Trigonal W3VS6Se2 from first principles

This crystal was derived from W3MoS6Se2 (P3m1; itself made from WS2 by substitution) by replacing Mo by V.

Method
VASP relaxed the cell in PBE+D3(BJ), with PBE PAW potentials (S, V_sv, Se, W_sv), a 500 eV cutoff, Gaussian smearing of 0.1 eV. That geometry also served for r2SCAN (VASP) and LDA (Quantum ESPRESSO).

Computing times, on virtual CPUs of a shared server
Method | k-points | One run
PBE+D3(BJ) (VASP) | 11×11×1 | not given
LDA (Quantum ESPRESSO) | 11×11×1 | 9 min on 4 CPUs
r2SCAN (VASP) | 11×11×1 | not given
One run is the wall time to compute the 12-atom cell from scratch, at fixed geometry with those k-points, plus any analysis of its bands, orbitals and charges, which differs between methods.

The density of states is a broadened average over interpolated bands, and can be 20% or more from the value at the Fermi level itself. The formation energy's elemental references include the S8 molecule. The spins were started parallel, and another order may lie lower.

Structure
The crystal is trigonal (P3m1). Its primitive cell in extended XYZ format, in Å:
12
Lattice="1.5919 2.7573 0 1.5919 -2.7573 0 0 0 -24.228" pbc="T T T"
S 1.592 -0.919 -1.423
S 1.592 0.919 -10.801
S 1.592 -0.919 -4.55
S 1.592 -0.919 -13.655
S 1.592 0.919 -22.767
S 1.592 -0.919 -16.591
Se 1.592 0.919 -7.518
Se 1.592 0.919 -19.484
V 1.592 0.919 -15.121
W 1.592 0.919 -2.987
W 1.592 -0.919 -9.253
W 1.592 -0.919 -21.219

Properties
Method | Formation energy (eV/atom) | Spin moment per atom (μB) | Volume per atom (Å³) | Density of states within 0.4 eV of E_F (states/eV per atom)
PBE+D3(BJ) | −0.854 | 0.06 | 17.72 | 0.18
r2SCAN | n/a | 0.08 | n/a | 0.13
LDA | n/a | 0.00 | n/a | 0.22

It has no band gap in PBE+D3(BJ), and the states at the Fermi level are mainly V d.